WSn2S4Se2 (C2/m)

WSn2S4Se2 was derived from TaSn2S4Se2 (C2/m; itself made from SnS2 by substitution) by replacing Ta by W.

The geometry is from rVV10 (our DFT code, 420 eV cutoff) under symmetry constraints. Single-point runs followed with the hybrid HSE06 (our DFT code).

Computing times, on virtual CPUs of a shared AMD EPYC server
Method | k-points | One run
rVV10 (our DFT code) | 8×8×4 | 69 s on 1 CPU
r2SCAN+rVV10 (VASP) | 8×8×4 | not given
HSE06 (our DFT code) | 8×8×4 | 1.8 min on 8 CPUs
One run is the wall time to compute the 9-atom cell from scratch, at fixed geometry with those k-points, plus any analysis of its bands, orbitals and charges, which differs between methods.

The formation energy's elemental references include the S8 molecule. HSE06 tends to make a metal's bands too wide and its moments too large, so a GGA is often nearer to measurement. The density of states is a broadened average over interpolated bands, and can be 20% or more from the value at the Fermi level itself. The geometry comes from the rVV10 functional, which tends to make lattice constants too large, by up to about 3%.

The crystal is monoclinic (C2/m). Its primitive cell in extended XYZ format, in Å:
9
Lattice="0 -3.6345 0 -6.7304 1.8173 -0.4591 2.016 0 -8.5233" pbc="T T T"
S -3.458 0 -3.306
S -1.256 -1.817 -5.676
S -3.033 0 -8.682
S -1.681 -1.817 -0.3
Se 0.455 0 -2.495
Se -5.169 -1.817 -6.487
Sn -1.636 -1.817 -3
Sn -3.079 0 -5.982
W 0 0 0

Method | Formation energy (eV/atom) | Volume per atom (Å³) | Density of states at E_F (states/eV per atom)
rVV10 | −0.395 | 23.54 | 0.48
HSE06 | n/a | n/a | 0.33

It has no band gap in rVV10, and the states at the Fermi level are mainly W d and S p. It has none in HSE06 either.